Relaxed structures: ZrTi7Si8

In ZrTi7Si8, every Ti atom was replaced by Ni, Hf or Ta. Each began in the structure of ZrTi7Si8, and the atoms and the lattice relaxed within its symmetry.

ZrNi7Si8 (Amm2), held on the lattice of ZrTi7Si8, relaxed in PBEsol (VASP):
{"group": "Amm2", "cell": {"a": 3.637, "b": 14.969, "c": 8.654}, "sites": [["Ni", "2a", 0, 0, 0.307], ["Ni", "2b", 0.5, 0, 0.081], ["Ni", "2b", 0.5, 0, 0.5361], ["Ni", "4d", 0, 0.2461, 0.1461], ["Ni", "4e", 0.5, 0.2268, 0.4183], ["Si", "4d", 0, 0.1058, 0.0234], ["Si", "4d", 0, 0.1265, 0.4653], ["Si", "4e", 0.5, 0.1307, 0.2207], ["Si", "4e", 0.5, 0.1513, 0.6796], ["Zr", "2a", 0, 0, 0.763]]}
